Computed properties of LiISe3 (P63)

This crystal was built from LiIO3 (P63) by replacing O by Se.

How was it computed?
VASP relaxed the cell in PBEsol, with PBE PAW potentials (Li_sv, Se, I), a 520 eV cutoff, Gaussian smearing of 0.02 eV. That geometry also served for the hybrid PBE0 (VASP). A copy was also relaxed with the machine-learned potential SevenNet-0.

Computing times, on virtual CPUs of a shared server
Method | k-points | One run
PBEsol (VASP) | 4×4×4 | 2.5 min on 1 CPU
PBE0 (VASP) | 3×3×2 | 5.2 min on 2 CPUs
SevenNet-0 | n/a | under 1 s on 1 CPU
One run is the wall time to compute the 10-atom cell from scratch, at fixed geometry with those k-points, plus any analysis of its bands, orbitals and charges, which differs between methods.

An atom moved by 1.5 Å as the cell relaxed, so its bonds may not be those that it was built with. The cell's proportions changed by 31% as it relaxed. Spin-orbit coupling is left out of the properties listed below, though the crystal holds I. The formation energy's elemental references include the I2 molecule.

Where are the atoms?
The crystal is hexagonal, P63 (No. 173), with a = 7.147 Å, c = 8.794 Å. Its sites are Li 2a (0, 0, 0.126); Se 6c (0.2018, 0.0003, 0.375); I 2b (2/3, 1/3, 0.339). Li has 6 Se at 2.62 to 2.64 Å.

What is known of its stability?
At 0 K, PBEsol finds a vibration that is very soft or unstable, though local-orbital PBEsol+D3 in the program SIESTA finds no imaginary vibration at the zone centre.

What does the calculation predict?
Property | Method and value
Band gap (eV) | PBEsol gives 1.29, PBE0 gives 2.93
Formation energy (eV/atom) | PBEsol gives −0.298, SevenNet-0 gives −0.370
Volume per atom (Å³) | PBEsol gives 38.90, SevenNet-0 gives 45.87
Bulk modulus (GPa) | PBEsol gives 6
Harmonic-mean electron mass (m_e) | PBEsol gives 0.603
Harmonic-mean hole mass (m_e) | PBEsol gives 1.58

In PBEsol the gap is indirect; the valence edge is mainly Se p; the conduction edge is mainly Se p. Local-orbital PBEsol+D3 in the program SIESTA disagrees on the harmonic-mean hole mass, giving 0.75 m_e.